Relaxed structures from a DFT study of Ni on Ge's site in GeTe (R3m)

They can include metastable forms and reference structures, such as a clean host or a free molecule. Learned potentials proposed many of the starting structures, and made any amorphous part.

A periodic cell (Ge24NiTe25, net moment 2 μB), relaxed in r2SCAN+rVV10:
50
Lattice="0 0 -10.8076 10.4285 6.0209 -3.6025 0 -12.0418 -3.6025" pbc="T T T"
Ge 8.331 -4.86 -14.474
Ge 10.389 -1.2 -14.451
Te 0.038 -9.748 -13.113
Te 8.473 4.888 -13.079
Te 2.105 -6.037 -12.964
Te 6.277 1.222 -12.957
Te 6.276 -6.017 -12.946
Te 4.203 -2.407 -12.947
Te 8.357 -2.417 -12.949
Ge 2.075 -3.609 -10.857
Ge 4.16 -0.018 -10.882
Ge 8.317 -0.003 -10.865
Ge 10.39 3.622 -10.872
Ge 4.153 -7.262 -10.85
Ge 6.252 -3.623 -10.824
Ge 10.411 -3.614 -10.843
Ge 6.25 3.607 -10.834
Te 2.007 -1.121 -9.508
Te 0.024 -4.822 -9.36
Te 6.254 -1.185 -9.361
Te 2.102 -8.437 -9.334
Te 4.195 -4.792 -9.33
Te 8.421 -4.836 -9.277
Te 4.206 2.423 -9.348
Te 8.358 2.421 -9.344
Ge 6.241 -6.037 -7.257
Ni 10.421 -6.024 -7.291
Ge 8.341 -2.428 -7.256
Ge 2.061 1.186 -7.257
Ge 6.222 1.198 -7.251
Ge 2.079 -6.025 -7.246
Ge 4.164 -2.451 -7.247
Ge 10.419 1.2 -7.223
Ge 8.329 4.808 -7.242
Te 4.197 -7.222 -5.754
Te 6.268 -3.596 -5.752
Te 0.009 0.003 -5.75
Te 0.024 -7.203 -5.74
Te 2.092 -3.6 -5.746
Te 4.178 0.009 -5.733
Te 8.376 0 -5.73
Te 6.269 3.614 -5.739
Ge 2.071 -8.434 -3.678
Ge 4.158 -4.844 -3.665
Ge 4.141 2.386 -3.66
Ge 8.325 2.397 -3.656
Ge 2.074 -1.22 -3.639
Ge 6.252 -1.214 -3.639
Te 0.024 -2.342 -2.079
Te 2.042 1.177 -2.112

A periodic cell (Ge24NiTe25, charge +2), relaxed in r2SCAN+rVV10 with forces of up to 0.12 eV/Å left:
50
Lattice="0 0 -10.8076 10.4285 6.0209 -3.6025 0 -12.0418 -3.6025" pbc="T T T"
Ge 8.359 -4.834 -14.453
Ge 6.279 -1.236 -14.425
Ge 10.368 -1.186 -14.442
Te 0.013 -9.9 -13.209
Te 8.47 4.883 -13.071
Te 2.109 -6.059 -12.979
Te 6.305 1.227 -12.978
Te 6.31 -5.996 -12.922
Te 4.247 -2.417 -12.902
Te 8.384 -2.397 -12.904
Ge 2.013 -3.632 -10.867
Ge 6.107 -3.566 -10.902
Ge 4.122 -0.005 -10.881
Ge 8.279 0.004 -10.884
Ge 4.143 -7.277 -10.847
Ge 10.391 -3.663 -10.807
Ge 6.275 3.624 -10.786
Ge 10.423 3.641 -10.846
Te 1.864 -1.07 -9.604
Te 0.007 -4.826 -9.352
Te 6.234 -1.171 -9.377
Te 0.042 -12.016 -9.294
Te 2.134 -8.428 -9.324
Te 4.197 -4.766 -9.341
Te 4.222 2.436 -9.321
Te 8.39 2.443 -9.319
Te 8.558 -4.908 -9.146
Ge 6.235 -6.025 -7.287
Ge 8.293 -2.472 -7.266
Ge 10.398 1.055 -7.289
Ge 8.296 4.787 -7.272
Ge 2.074 -5.994 -7.223
Ge 4.159 -2.471 -7.241
Ge 2.081 1.197 -7.222
Ge 6.203 1.199 -7.248
Te 4.218 -7.197 -5.771
Te 6.253 -3.606 -5.751
Te 6.289 3.628 -5.753
Te 0.032 -7.16 -5.698
Te 2.121 -3.587 -5.702
Te 4.202 0.037 -5.718
Te 8.399 -0.005 -5.738
Ge 4.139 2.386 -3.757
Ni 10.316 5.95 -3.839
Ge 2.063 -8.47 -3.677
Ge 4.148 -4.878 -3.685
Ge 8.332 2.379 -3.689
Ge 2.024 -1.21 -3.61
Te 2.143 1.238 -2.223
Te 0.029 -2.188 -1.955

A periodic cell (Ge24NiTe25, charge -2), relaxed in r2SCAN+rVV10 with forces of up to 0.10 eV/Å left:
50
Lattice="0 0 -10.8076 10.4285 6.0209 -3.6025 0 -12.0418 -3.6025" pbc="T T T"
Ge 6.409 -8.34 -14.67
Ge 10.369 -1.318 -14.563
Ge 8.278 -4.894 -14.528
Ni 2.283 -10.722 -13.909
Te 6.252 -6.016 -12.961
Te 4.127 -2.396 -12.983
Te 8.331 -2.435 -12.976
Te 10.422 1.2 -12.954
Te 0.006 -9.649 -12.945
Te 2.116 -5.967 -12.883
Te 6.221 1.182 -12.927
Te 8.35 4.821 -12.934
Ge 4.114 -7.282 -10.854
Ge 10.315 -3.664 -10.91
Ge 2.017 -3.636 -10.866
Ge 4.146 -0.077 -10.876
Ge 8.306 -0.045 -10.881
Ge 10.332 3.595 -10.927
Ge 6.258 -3.657 -10.833
Te 10.416 -1.248 -9.376
Te 8.345 2.406 -9.362
Te 10.395 6.001 -9.381
Te 2.081 -8.425 -9.331
Te 4.171 -4.811 -9.323
Te 8.322 -4.829 -9.341
Te 2.077 -1.191 -9.344
Te 6.315 -1.203 -9.284
Te 4.27 2.464 -9.248
Ge 4.043 -2.399 -7.36
Ge 2.088 1.204 -7.407
Ge 2.022 -6.068 -7.311
Ge 8.286 -2.456 -7.267
Ge 6.185 1.18 -7.255
Ge 8.296 4.79 -7.322
Ge 6.178 -6.095 -7.22
Ge 10.391 1.23 -7.23
Te 2.057 -3.612 -5.774
Te 4.132 -7.244 -5.72
Te 6.251 -3.614 -5.75
Te 4.176 -0.004 -5.729
Te 8.346 0 -5.721
Te 6.261 3.614 -5.708
Te 10.409 3.606 -5.741
Ge 2.006 -8.41 -3.671
Ge 4.115 -4.827 -3.677
Ge 1.985 -1.275 -3.71
Ge 6.186 -1.238 -3.709
Ge 4.044 2.336 -3.642
Ge 8.241 2.375 -3.619
Te 1.958 1.131 -2.116

A periodic cell (Ge24NiTe25, charge -1, net moment 1 μB), relaxed in r2SCAN+rVV10 with forces of up to 0.24 eV/Å left:
50
Lattice="0 0 -10.8076 10.4285 6.0209 -3.6025 0 -12.0418 -3.6025" pbc="T T T"
Ge 6.412 -8.338 -14.665
Ge 10.373 -1.323 -14.553
Ge 8.282 -4.887 -14.535
Ni 2.256 -10.738 -14.004
Te 6.255 -6.014 -12.969
Te 4.128 -2.386 -12.976
Te 8.327 -2.432 -12.977
Te 0.027 -9.663 -12.931
Te 2.113 -5.948 -12.878
Te 6.224 1.186 -12.921
Te 8.347 4.819 -12.912
Ge 4.104 -7.287 -10.853
Ge 2.016 -3.631 -10.852
Ge 10.298 -3.645 -10.925
Ge 4.192 -0.093 -10.891
Ge 8.305 -0.046 -10.882
Ge 10.339 3.595 -10.933
Ge 6.261 -3.672 -10.837
Te 0.007 -4.829 -9.351
Te 10.424 -1.251 -9.369
Te 8.346 2.407 -9.37
Te 10.401 6.005 -9.391
Te 2.082 -8.424 -9.316
Te 4.172 -4.813 -9.321
Te 8.323 -4.83 -9.339
Te 2.076 -1.166 -9.331
Te 6.33 -1.215 -9.278
Te 4.235 2.444 -9.262
Ge 4.038 -2.393 -7.351
Ge 2.057 1.187 -7.363
Ge 4.055 -9.699 -7.255
Ge 2.029 -6.078 -7.308
Ge 8.288 -2.462 -7.252
Ge 6.175 1.175 -7.254
Ge 8.262 4.77 -7.298
Ge 6.178 -6.073 -7.214
Ge 10.378 1.24 -7.234
Te 1.958 -10.91 -5.766
Te 2.059 -3.617 -5.775
Te 4.14 -7.243 -5.714
Te 6.248 -3.6 -5.747
Te 4.179 -0.004 -5.713
Te 8.345 0.001 -5.719
Te 6.261 3.614 -5.704
Te 10.406 3.607 -5.738
Ge 2.019 -8.365 -3.686
Ge 4.112 -4.828 -3.678
Ge 1.991 -1.298 -3.725
Ge 6.182 -1.226 -3.704
Ge 8.258 2.363 -3.612

A periodic cell (Ge24NiTe25, charge +1, net moment 1 μB), relaxed in r2SCAN+rVV10:
50
Lattice="0 0 -10.8076 10.4285 6.0209 -3.6025 0 -12.0418 -3.6025" pbc="T T T"
Ge 8.345 -4.855 -14.482
Ge 10.38 -1.203 -14.448
Te 0.03 -9.748 -13.102
Te 8.484 4.893 -13.096
Te 2.103 -6.029 -12.956
Te 6.285 1.226 -12.97
Te 6.287 -6.016 -12.94
Te 4.2 -2.41 -12.95
Te 8.359 -2.414 -12.947
Ge 2.061 -3.62 -10.851
Ge 4.151 -0.034 -10.864
Ge 8.313 -0.01 -10.863
Ge 10.403 3.63 -10.881
Ge 4.137 -7.279 -10.843
Ge 6.232 -3.631 -10.821
Ge 10.387 -3.631 -10.836
Ge 6.261 3.611 -10.812
Te 2 -1.124 -9.501
Te 0.02 -4.825 -9.355
Te 6.261 -1.194 -9.356
Te 2.097 -8.448 -9.341
Te 4.189 -4.801 -9.329
Te 8.411 -4.843 -9.269
Te 4.214 2.425 -9.343
Te 8.368 2.424 -9.34
Ge 6.244 -6.022 -7.276
Ni 10.421 -6.023 -7.312
Ge 2.045 1.172 -7.267
Ge 2.075 -6.045 -7.244
Ge 4.155 -2.462 -7.243
Ge 8.326 -2.433 -7.247
Ge 6.2 1.189 -7.246
Ge 10.406 1.186 -7.22
Ge 8.319 4.796 -7.242
Te 4.208 -7.224 -5.767
Te 0.014 0.003 -5.751
Te 0.02 -7.213 -5.739
Te 2.096 -3.608 -5.742
Te 6.264 -3.6 -5.748
Te 4.168 0.006 -5.739
Te 8.368 0.001 -5.728
Te 6.267 3.61 -5.744
Ge 2.052 -8.434 -3.659
Ge 4.152 -4.848 -3.662
Ge 4.119 2.369 -3.658
Ge 8.341 2.389 -3.675
Ge 2.052 -1.239 -3.637
Ge 6.24 -1.21 -3.638
Te 0.018 -2.356 -2.076
Te 2.023 1.162 -2.106

A periodic cell (Ge24NiTe25, net moment 2 μB), relaxed in r2SCAN+rVV10 with forces of up to 0.16 eV/Å left:
50
Lattice="0 0 -10.8076 10.4285 6.0209 -3.6025 0 -12.0418 -3.6025" pbc="T T T"
Ge 8.346 -4.862 -14.466
Ge 10.399 -1.184 -14.454
Te 0.041 -9.758 -13.121
Te 2.123 -6.037 -12.965
Te 6.301 1.22 -12.952
Te 8.454 4.873 -13.041
Te 6.298 -6.015 -12.94
Te 4.233 -2.407 -12.933
Te 8.386 -2.409 -12.942
Ge 4.169 -7.26 -10.858
Ge 2.078 -3.605 -10.862
Ge 4.157 -0.016 -10.892
Ge 8.322 -0.001 -10.874
Ge 10.401 3.631 -10.868
Ge 6.266 -3.62 -10.818
Ge 6.265 3.607 -10.833
Te 1.992 -1.108 -9.533
Te 0.04 -4.816 -9.355
Te 6.269 -1.177 -9.364
Te 2.128 -8.433 -9.339
Te 4.213 -4.784 -9.329
Te 4.219 2.423 -9.343
Te 8.38 2.426 -9.341
Te 8.483 -4.85 -9.242
Ge 6.239 -6.037 -7.252
Ni 10.354 -6.046 -7.275
Ge 8.344 -2.425 -7.256
Ge 2.076 1.187 -7.263
Ge 6.233 1.21 -7.258
Ge 8.35 4.812 -7.256
Ge 0.008 -9.63 -7.23
Ge 2.091 -6.025 -7.245
Ge 4.178 -2.458 -7.246
Te 6.3 3.631 -5.752
Te 0.045 -7.198 -5.735
Te 4.211 -7.214 -5.748
Te 2.115 -3.599 -5.741
Te 6.277 -3.594 -5.747
Te 0.032 0.008 -5.74
Te 4.201 0.019 -5.736
Te 8.399 0.008 -5.724
Ge 2.069 -8.44 -3.684
Ge 4.164 -4.851 -3.669
Ge 4.16 2.393 -3.698
Ge 8.332 2.393 -3.652
Ge 0.005 -4.816 -3.613
Ge 2.101 -1.213 -3.636
Ge 6.273 -1.217 -3.632
Te 2.122 1.216 -2.162
Te 0.052 -2.318 -2.068

A periodic cell (Ge24NiTe25, charge -2), relaxed in r2SCAN+rVV10:
50
Lattice="0 0 -10.8076 10.4285 6.0209 -3.6025 0 -12.0418 -3.6025" pbc="T T T"
Ge 8.343 -4.881 -14.589
Ge 10.397 -1.295 -14.602
Te 0.026 -9.616 -13.013
Te 2.126 -6.007 -12.998
Te 6.263 -6.035 -12.953
Te 4.193 -2.39 -13.016
Te 8.377 -2.38 -12.997
Te 6.272 1.215 -12.995
Te 8.356 4.819 -12.976
Ge 4.193 -7.249 -10.959
Ge 10.409 -3.569 -10.951
Ge 8.306 -0.039 -10.955
Ge 10.379 3.635 -10.983
Ge 6.342 3.659 -11.005
Ge 6.304 -3.671 -10.898
Ge 2.026 -3.621 -10.941
Ge 4.123 0.006 -10.907
Te 2.108 -8.409 -9.375
Te 0.037 -4.806 -9.406
Te 4.208 -4.814 -9.384
Te 8.377 -4.79 -9.393
Te 2.125 -1.2 -9.414
Te 6.292 -1.181 -9.393
Te 4.196 2.417 -9.377
Te 8.335 2.417 -9.351
Ni 0.04 0.007 -8.305
Ge 2.07 -6.053 -7.357
Ge 4.078 -2.4 -7.402
Ge 2.082 1.194 -7.382
Ge 6.256 1.225 -7.355
Ge 8.298 4.786 -7.383
Ge 6.215 -6.033 -7.309
Ge 8.311 -2.466 -7.338
Ge 10.403 1.27 -7.294
Te 0.033 -7.219 -5.808
Te 4.19 -7.229 -5.789
Te 2.13 -3.608 -5.792
Te 6.287 -3.595 -5.807
Te 4.207 -0.003 -5.773
Te 8.365 0.023 -5.779
Te 6.308 3.637 -5.79
Te 0.026 0.013 -5.723
Ge 4.124 -4.84 -3.75
Ge 6.226 -1.212 -3.754
Ge 4.078 2.345 -3.755
Ge 2.069 -8.486 -3.699
Ge 2.115 -1.249 -3.747
Ge 8.321 2.368 -3.706
Te 0.043 -2.395 -2.188
Te 2.071 1.191 -2.184

A periodic cell (Ge24NiTe25, charge -2), relaxed in r2SCAN+rVV10:
50
Lattice="0 0 -10.8076 10.4285 6.0209 -3.6025 0 -12.0418 -3.6025" pbc="T T T"
Ge 8.474 -4.831 -14.769
Te 0.108 -9.736 -12.777
Te 2.127 -6.135 -12.781
Te 6.3 -6.102 -12.768
Te 8.46 4.761 -12.805
Te 4.217 -2.504 -12.75
Te 8.396 -2.457 -12.732
Te 6.312 1.156 -12.747
Ge 0.103 -7.333 -11.225
Ge 4.371 -7.302 -11.174
Ge 2.243 -3.664 -11.186
Ge 4.367 -0.02 -11.212
Ge 8.528 -0.042 -11.184
Ge 6.456 3.67 -11.168
Ge 6.434 -3.634 -11.072
Te 2.139 -8.491 -9.154
Te 0.043 -4.872 -9.165
Te 4.178 -4.884 -9.194
Te 8.413 -4.938 -9.163
Te 2.098 -1.275 -9.173
Te 6.258 -1.272 -9.213
Te 4.205 2.323 -9.171
Te 8.387 2.334 -9.17
Ge 4.207 -2.399 -7.7
Ge 2.171 -6.06 -7.553
Ge 6.425 -5.989 -7.616
Ge 8.454 -2.493 -7.606
Ge 0.175 -2.419 -7.55
Ge 6.382 1.267 -7.56
Ge 0.239 -9.638 -7.516
Ge 2.246 1.113 -7.523
Ge 8.456 4.699 -7.531
Ni 8.259 -4.681 -6.421
Te 0.069 -7.331 -5.614
Te 4.23 -7.285 -5.576
Te 4.234 -0.07 -5.552
Te 6.32 3.525 -5.637
Te 2.131 -3.682 -5.52
Te 6.176 -3.604 -5.509
Te 0.08 -0.096 -5.548
Te 8.363 -0.111 -5.546
Ge 2.255 -8.455 -4.054
Ge 8.512 2.378 -4.095
Ge 2.237 -1.173 -3.981
Ge 4.29 -4.904 -3.91
Ge 0.182 -4.748 -3.857
Ge 6.442 -1.204 -3.869
Ge 4.114 2.255 -3.814
Te 0.046 -2.511 -2.009
Te 2.14 1.126 -2.035

A periodic cell (Ge49NiTe50, net moment 2 μB), relaxed in r2SCAN+rVV10:
100
Lattice="10.4285 -6.0209 -7.205 0 12.0418 -7.205 10.4285 6.0209 7.205" pbc="T T T"
Ge 10.432 3.598 -10.888
Ge 8.351 7.16 -10.883
Ge 12.517 7.161 -10.883
Te 10.43 -1.15 -9.393
Te 8.341 2.477 -9.395
Te 12.516 2.475 -9.397
Te 6.259 6.073 -9.387
Te 10.43 6.088 -9.388
Te 14.601 6.077 -9.389
Te 4.174 9.694 -9.38
Te 8.339 9.672 -9.377
Te 12.523 9.671 -9.375
Te 16.685 9.692 -9.382
Ge 10.435 1.134 -7.27
Ge 8.356 4.764 -7.265
Ge 12.519 4.764 -7.261
Ge 6.264 8.39 -7.253
Ge 14.609 8.386 -7.251
Ge 10.435 8.387 -7.236
Ge 4.151 11.98 -7.247
Ge 8.338 11.99 -7.234
Ge 12.534 11.989 -7.236
Ge 16.714 11.981 -7.249
Te 10.427 -3.698 -5.951
Te 18.885 10.949 -5.872
Te 1.962 10.952 -5.877
Te 8.35 0.024 -5.798
Te 12.507 0.022 -5.8
Te 6.256 3.662 -5.79
Te 10.431 3.658 -5.792
Te 14.61 3.658 -5.784
Te 4.159 7.294 -5.79
Te 8.341 7.28 -5.776
Te 12.519 7.281 -5.775
Te 16.704 7.291 -5.792
Te 6.232 10.894 -5.77
Te 14.625 10.895 -5.771
Te 10.431 10.907 -5.748
Ge 8.337 2.348 -3.651
Ge 12.531 2.348 -3.651
Ge 2.09 5.977 -3.659
Ge 6.258 5.971 -3.651
Ge 10.434 5.964 -3.663
Ge 18.783 5.978 -3.658
Ge 4.182 9.599 -3.664
Ge 16.687 9.598 -3.663
Ge 6.263 13.2 -3.654
Ge 14.61 13.203 -3.656
Ge 6.271 -1.269 -3.648
Ge 10.437 -1.252 -3.629
Ge 14.6 -1.268 -3.649
Ge 4.17 2.343 -3.637
Ge 16.705 2.34 -3.625
Ge 14.614 5.972 -3.65
Ge 8.353 9.593 -3.642
Ge 12.517 9.594 -3.64
Ge 10.436 13.226 -3.616
Te 10.428 1.235 -2.194
Te 6.252 1.256 -2.165
Te 14.605 1.256 -2.168
Te 4.167 4.864 -2.185
Te 8.339 4.861 -2.192
Te 12.519 4.86 -2.193
Te 16.693 4.86 -2.185
Te 6.245 8.482 -2.174
Te 10.429 8.48 -2.175
Te 14.611 8.486 -2.172
Te 8.346 12.108 -2.173
Te 12.517 12.11 -2.172
Te 2.027 1.212 -2.141
Te 18.849 1.206 -2.127
Te 10.428 15.811 -2.104
Ge 2.091 3.55 -0.069
Ge 14.621 3.555 -0.054
Ge 18.779 3.554 -0.069
Ge 10.434 10.786 -0.05
Ge 6.248 3.557 -0.05
Ge 10.435 3.557 -0.044
Ge 4.177 7.172 -0.049
Ge 8.343 7.169 -0.047
Ge 12.524 7.171 -0.045
Ge 16.692 7.177 -0.049
Ge 6.27 10.783 -0.048
Ge 14.601 10.781 -0.045
Ge 8.366 14.428 -0.037
Ge 12.503 14.431 -0.035
Te 4.164 2.461 1.426
Te 8.334 2.469 1.418
Te 12.524 2.467 1.418
Te 16.693 2.464 1.423
Te 6.26 6.078 1.429
Te 10.429 6.066 1.423
Te 14.599 6.075 1.431
Te 8.352 9.675 1.429
Te 12.504 9.676 1.429
Te 10.428 13.302 1.437
Ge 10.435 8.362 3.544
Ge 8.352 4.77 3.558
Ge 12.517 4.766 3.558
Ni 10.421 6.01 7.143

A periodic cell (Ge49NiTe50, charge -2), relaxed in r2SCAN+rVV10 with forces of up to 0.11 eV/Å left:
100
Lattice="10.4285 -6.0209 -7.205 0 12.0418 -7.205 10.4285 6.0209 7.205" pbc="T T T"
Ge 10.435 3.575 -10.85
Ge 8.353 7.121 -10.864
Ge 12.527 7.081 -10.884
Te 10.426 -1.147 -9.356
Te 8.349 2.483 -9.376
Te 12.524 2.479 -9.38
Te 6.27 6.074 -9.356
Te 10.427 6.059 -9.352
Te 14.612 6.06 -9.353
Te 4.151 9.668 -9.387
Te 8.349 9.668 -9.384
Te 12.521 9.671 -9.357
Te 16.701 9.692 -9.345
Ge 4.166 11.92 -7.26
Ge 12.529 11.934 -7.308
Ge 10.455 1.168 -7.198
Ge 8.345 4.768 -7.247
Ge 12.517 4.761 -7.244
Ge 6.295 8.393 -7.217
Ge 10.443 8.379 -7.223
Ge 14.601 8.361 -7.23
Ge 18.772 8.435 -7.176
Ge 16.733 11.923 -7.165
Ge 8.372 11.953 -7.228
Te 10.459 -3.58 -5.771
Te 8.353 0.062 -5.751
Te 14.615 3.69 -5.76
Te 4.173 7.3 -5.772
Te 16.692 7.282 -5.754
Te 2.033 10.942 -5.761
Te 10.458 10.861 -5.775
Te 14.579 10.867 -5.758
Te 12.528 0.122 -5.692
Te 6.254 3.673 -5.748
Te 10.424 3.691 -5.75
Te 8.348 7.279 -5.744
Te 12.518 7.269 -5.744
Te 6.318 10.884 -5.686
Te 18.805 10.9 -5.71
Ge 16.827 9.667 -3.766
Ge 10.458 -1.331 -3.712
Ge 4.116 9.643 -3.738
Ge 6.273 -1.287 -3.633
Ge 14.601 -1.252 -3.598
Ge 4.166 2.335 -3.614
Ge 8.341 2.338 -3.614
Ge 12.534 2.342 -3.621
Ge 16.73 2.331 -3.633
Ge 2.096 5.974 -3.629
Ge 6.259 5.993 -3.619
Ge 10.446 5.998 -3.589
Ge 14.626 6.009 -3.579
Ge 18.779 5.974 -3.634
Ge 8.303 9.626 -3.621
Ge 12.545 9.579 -3.58
Ge 6.254 13.186 -3.638
Ge 10.431 13.239 -3.606
Ge 14.611 13.178 -3.631
Te 2.04 1.169 -2.199
Te 10.434 1.26 -2.166
Te 4.176 4.88 -2.152
Te 6.228 8.508 -2.157
Te 10.429 15.689 -2.189
Te 18.773 1.231 -2.126
Te 6.25 1.251 -2.126
Te 14.61 1.279 -2.134
Te 8.335 4.886 -2.146
Te 12.529 4.902 -2.131
Te 16.708 4.879 -2.141
Te 10.431 8.499 -2.123
Te 14.639 8.504 -2.133
Te 8.334 12.12 -2.139
Te 12.522 12.12 -2.134
Ge 6.259 3.532 -0.058
Ge 10.453 3.544 -0.053
Ge 2.053 3.632 -0.088
Ge 12.535 7.197 -0.07
Ge 6.276 10.768 -0.055
Ge 14.62 3.549 -0.015
Ge 18.823 3.526 -0.02
Ge 4.184 7.208 -0.016
Ge 8.351 7.173 -0.042
Ge 16.687 7.183 -0.033
Ge 10.441 10.782 -0.012
Ge 14.605 10.758 -0.035
Ge 12.517 14.444 -0.016
Ni 2.253 1.321 0.31
Te 12.526 2.442 1.437
Te 8.348 2.457 1.43
Te 10.435 6.082 1.43
Te 4.201 2.514 1.516
Te 16.707 2.457 1.463
Te 6.259 6.089 1.451
Te 14.605 6.092 1.453
Te 8.349 9.69 1.469
Te 12.515 9.696 1.47
Te 10.437 13.319 1.46
Ge 12.498 4.69 3.502
Ge 8.35 4.747 3.561
Ge 10.384 8.352 3.587

A periodic cell (Ge49NiTe50, charge -1, net moment 1 μB), relaxed in r2SCAN+rVV10:
100
Lattice="10.4285 -6.0209 -7.205 0 12.0418 -7.205 10.4285 6.0209 7.205" pbc="T T T"
Ge 8.357 7.127 -10.865
Ge 10.437 3.581 -10.843
Ge 12.537 7.098 -10.825
Te 10.44 -1.152 -9.353
Te 8.357 2.484 -9.376
Te 12.53 2.478 -9.376
Te 6.276 6.074 -9.367
Te 4.163 9.686 -9.386
Te 8.36 9.669 -9.388
Te 16.693 9.694 -9.353
Te 10.425 6.064 -9.343
Te 14.616 6.06 -9.331
Te 12.526 9.668 -9.339
Ge 12.475 -2.312 -7.26
Ge 12.53 11.942 -7.288
Ge 8.378 11.962 -7.252
Ge 10.444 1.174 -7.208
Ge 8.349 4.772 -7.24
Ge 12.517 4.76 -7.242
Ge 6.277 8.383 -7.224
Ge 10.438 8.377 -7.209
Ge 14.605 8.358 -7.21
Ge 18.782 8.442 -7.174
Ge 4.179 11.841 -7.246
Ge 16.748 11.927 -7.163
Te 10.499 -3.587 -5.811
Te 8.353 0.052 -5.762
Te 6.252 3.679 -5.76
Te 14.614 3.686 -5.761
Te 4.16 7.308 -5.778
Te 10.447 10.863 -5.779
Te 2.029 10.981 -5.78
Te 12.524 0.14 -5.689
Te 10.421 3.69 -5.744
Te 8.335 7.282 -5.736
Te 12.52 7.27 -5.737
Te 16.699 7.274 -5.744
Te 6.303 10.889 -5.717
Te 14.588 10.874 -5.746
Te 18.813 10.899 -5.71
Ge 16.831 9.663 -3.767
Ge 10.475 -1.312 -3.683
Ge 4.181 2.339 -3.667
Ge 4.147 9.624 -3.7
Ge 6.295 -1.278 -3.644
Ge 14.596 -1.254 -3.601
Ge 8.338 2.337 -3.625
Ge 16.727 2.333 -3.638
Ge 12.535 2.364 -3.608
Ge 2.1 5.975 -3.632
Ge 6.259 5.978 -3.615
Ge 10.429 5.992 -3.599
Ge 14.624 6.017 -3.591
Ge 18.777 5.982 -3.623
Ge 8.317 9.625 -3.604
Ge 12.546 9.586 -3.6
Ge 6.244 13.201 -3.624
Ge 10.427 13.238 -3.615
Ge 14.613 13.162 -3.639
Te 2.043 1.165 -2.291
Te 10.434 1.258 -2.161
Te 4.165 4.863 -2.157
Te 10.424 15.684 -2.201
Te 6.242 1.246 -2.141
Te 18.775 1.225 -2.142
Te 14.605 1.283 -2.139
Te 8.333 4.879 -2.147
Te 12.52 4.909 -2.129
Te 16.705 4.883 -2.148
Te 6.231 8.495 -2.149
Te 10.418 8.508 -2.135
Te 14.635 8.509 -2.149
Te 8.334 12.122 -2.139
Te 12.524 12.12 -2.144
Ge 10.442 3.544 -0.054
Ge 12.54 7.206 -0.066
Ge 6.242 3.53 -0.04
Ge 14.623 3.534 -0.029
Ge 18.832 3.517 -0.049
Ge 4.189 7.215 -0.02
Ge 8.348 7.175 -0.042
Ge 16.693 7.182 -0.041
Ge 6.276 10.775 -0.049
Ge 10.436 10.803 -0.019
Ge 14.6 10.774 -0.043
Ge 12.51 14.469 -0.033
Ni 2.249 1.315 0.187
Te 8.341 2.449 1.425
Te 12.523 2.43 1.419
Te 16.721 2.458 1.447
Te 6.257 6.088 1.449
Te 10.434 6.088 1.424
Te 14.605 6.09 1.436
Te 4.178 2.508 1.515
Te 8.35 9.696 1.459
Te 12.515 9.707 1.46
Te 10.445 13.334 1.451
Ge 8.344 4.747 3.548
Ge 12.497 4.679 3.488
Ge 10.37 8.36 3.551

A periodic cell (Ge49NiTe50, net moment 2 μB), relaxed in r2SCAN+rVV10:
100
Lattice="10.4285 -6.0209 -7.205 0 12.0418 -7.205 10.4285 6.0209 7.205" pbc="T T T"
Ge 10.429 3.628 -10.874
Ge 8.367 7.217 -10.875
Ge 12.499 7.22 -10.875
Te 10.435 -1.198 -9.394
Te 8.35 2.414 -9.393
Te 12.511 2.419 -9.395
Te 6.267 6.025 -9.397
Te 10.435 6.024 -9.393
Te 14.596 6.022 -9.395
Te 4.175 9.634 -9.392
Te 8.349 9.632 -9.392
Te 12.511 9.633 -9.393
Te 16.691 9.636 -9.392
Ge 10.434 1.189 -7.255
Ge 6.251 8.433 -7.252
Ge 14.611 8.437 -7.254
Ge 8.338 4.817 -7.25
Ge 12.525 4.815 -7.247
Ge 10.434 8.444 -7.239
Te 10.429 -3.773 -5.912
Te 1.981 10.903 -5.892
Te 18.887 10.903 -5.894
Te 8.355 -0.027 -5.791
Te 12.513 -0.026 -5.789
Te 6.249 3.607 -5.778
Te 10.431 3.607 -5.791
Te 14.614 3.609 -5.775
Te 4.162 7.243 -5.785
Te 8.342 7.233 -5.786
Te 12.527 7.229 -5.784
Te 16.701 7.24 -5.784
Te 6.244 10.841 -5.789
Te 14.624 10.846 -5.789
Te 10.431 10.867 -5.765
Ge 10.431 -1.204 -3.658
Ge 10.43 6.019 -3.653
Ge 4.167 9.639 -3.66
Ge 16.697 9.642 -3.661
Ge 6.264 -1.209 -3.647
Ge 14.599 -1.214 -3.644
Ge 4.151 2.395 -3.615
Ge 8.336 2.406 -3.646
Ge 12.53 2.405 -3.644
Ge 16.715 2.399 -3.618
Ge 2.086 6.031 -3.644
Ge 6.248 6.021 -3.646
Ge 14.611 6.018 -3.643
Ge 18.781 6.028 -3.644
Ge 8.343 9.643 -3.643
Ge 12.521 9.643 -3.644
Ge 6.249 13.247 -3.645
Ge 14.613 13.246 -3.645
Ge 10.431 13.279 -3.607
Te 6.252 1.203 -2.184
Te 10.434 1.188 -2.193
Te 14.618 1.2 -2.18
Te 4.167 4.806 -2.183
Te 8.341 4.816 -2.191
Te 12.52 4.816 -2.192
Te 16.698 4.811 -2.184
Te 6.248 8.437 -2.194
Te 10.432 8.434 -2.192
Te 14.621 8.435 -2.19
Te 8.35 12.056 -2.18
Te 12.513 12.056 -2.182
Te 2.021 1.166 -2.132
Te 18.841 1.163 -2.129
Te 10.435 15.775 -2.1
Ge 4.155 -0.004 -0.04
Ge 8.34 0.011 -0.04
Ge 12.523 0.008 -0.039
Ge 16.712 -0.007 -0.037
Ge 2.072 3.59 -0.043
Ge 6.255 3.608 -0.042
Ge 10.433 3.614 -0.042
Ge 14.608 3.612 -0.043
Ge 18.788 3.591 -0.047
Ge 4.174 7.216 -0.044
Ge 8.344 7.232 -0.046
Ge 12.519 7.231 -0.048
Ge 16.693 7.214 -0.04
Ge 6.265 10.842 -0.043
Ge 10.433 10.849 -0.044
Ge 14.599 10.846 -0.044
Ge 8.351 14.474 -0.037
Ge 12.512 14.472 -0.036
Te 4.171 2.407 1.419
Te 8.35 2.422 1.424
Te 12.517 2.417 1.423
Te 16.693 2.406 1.42
Te 6.266 6.019 1.422
Te 10.432 6.025 1.41
Te 14.596 6.025 1.419
Te 8.349 9.634 1.419
Te 12.518 9.631 1.421
Te 10.432 13.247 1.418
Ge 8.35 4.822 3.564
Ge 12.517 4.823 3.56
Ge 10.429 8.425 3.562
Ni 10.433 5.978 7.122
